Relaxed structures: Mg2CdZnO4

Films of Mg2CdZnO4 with (110) faces were cut to different thicknesses. Each has the bulk's composition, and bare surfaces. The in-plane lattice was held at the bulk's, and all atoms relaxed.

The (110) surface of Mg2CdZnO4 (P4mm), 4.4 Å film, relaxed in PBEsol (VASP):
16
Lattice="8.7836 0 0 0 4.3935 0 0 0 15.1967" pbc="T T F"
Cd 2.184 0 6.364
O 2.211 2.197 6.387
O 4.525 0 6.543
O 8.661 0 6.507
O 6.588 2.197 6.527
Mg 6.596 0 6.587
Mg 4.448 2.197 6.601
Zn 8.705 2.197 6.621
Mg 4.448 0 8.596
Zn 8.705 0 8.575
Mg 6.596 2.197 8.61
O 6.588 0 8.669
O 4.525 2.197 8.654
O 8.661 2.197 8.689
O 2.211 0 8.81
Cd 2.184 2.197 8.833

The (110) surface of Mg2CdZnO4 (P4mm), 6.6 Å film, relaxed in PBEsol (VASP):
24
Lattice="8.7836 0 0 0 4.3935 0 0 0 17.3934" pbc="T T F"
Cd 2.191 0 6.292
O 2.221 2.197 6.312
O 4.529 0 6.592
O 8.661 0 6.59
Mg 4.472 2.197 6.631
O 6.59 2.197 6.587
Zn 8.668 2.197 6.619
Mg 6.593 0 6.662
O 2.233 0 8.697
Mg 4.404 0 8.697
O 6.557 0 8.697
Zn 8.769 0 8.697
Cd 2.176 2.197 8.697
O 4.511 2.197 8.697
Mg 6.592 2.197 8.697
O 8.661 2.197 8.697
Mg 6.593 0 10.732
O 4.529 0 10.801
O 8.661 0 10.804
Mg 4.472 2.197 10.762
O 6.59 2.197 10.807
Zn 8.668 2.197 10.775
Cd 2.191 0 11.101
O 2.221 2.197 11.082

The (110) surface of Mg2CdZnO4 (P4mm), 8.8 Å film, relaxed in PBEsol (VASP):
32
Lattice="8.7836 0 0 0 4.3935 0 0 0 19.5901" pbc="T T F"
Cd 2.201 0 6.252
O 2.343 2.197 6.261
O 4.545 0 6.638
O 8.653 0 6.592
O 6.578 2.197 6.637
Mg 6.579 0 6.708
Mg 4.477 2.197 6.66
Zn 8.6 2.197 6.667
O 2.201 0 8.648
Cd 2.177 2.197 8.602
Mg 4.411 0 8.727
Zn 8.753 0 8.7
O 4.507 2.197 8.747
O 8.658 2.197 8.744
O 6.573 0 8.755
Mg 6.583 2.197 8.773
O 4.507 0 10.843
Mg 6.583 0 10.817
O 8.658 0 10.846
O 6.573 2.197 10.835
O 2.201 2.197 10.942
Mg 4.411 2.197 10.863
Zn 8.753 2.197 10.89
Cd 2.177 0 10.988
Mg 4.477 0 12.93
Zn 8.6 0 12.923
Mg 6.579 2.197 12.882
O 6.578 0 12.953
O 4.545 2.197 12.952
O 8.653 2.197 12.998
O 2.343 0 13.329
Cd 2.201 2.197 13.338

The (110) surface of Mg2CdZnO4 (P4mm), 11.0 Å film, relaxed in PBEsol (VASP):
40
Lattice="8.7836 0 0 0 4.3935 0 0 0 21.7868" pbc="T T F"
Cd 2.209 0 6.234
O 2.379 2.197 6.24
O 8.65 0 6.614
O 4.556 0 6.66
Mg 6.579 0 6.739
Mg 4.489 2.197 6.677
O 6.576 2.197 6.667
Zn 8.581 2.197 6.688
O 2.207 0 8.605
Cd 2.177 2.197 8.566
Zn 8.733 0 8.731
Mg 4.426 0 8.752
O 6.574 0 8.796
O 4.512 2.197 8.775
Mg 6.577 2.197 8.814
O 8.653 2.197 8.762
Cd 2.173 0 10.893
O 4.505 0 10.893
Mg 6.588 0 10.893
O 8.653 0 10.893
O 2.198 2.197 10.893
Mg 4.419 2.197 10.893
O 6.571 2.197 10.893
Zn 8.728 2.197 10.893
Mg 4.426 0 13.035
O 6.574 0 12.991
O 4.512 2.197 13.012
Mg 6.577 2.197 12.973
O 8.653 2.197 13.025
Zn 8.733 0 13.056
O 2.207 0 13.182
Cd 2.177 2.197 13.221
Mg 6.579 0 15.048
O 4.556 0 15.127
Mg 4.489 2.197 15.11
O 6.576 2.197 15.119
Zn 8.581 2.197 15.099
O 8.65 0 15.172
O 2.379 2.197 15.547
Cd 2.209 0 15.553
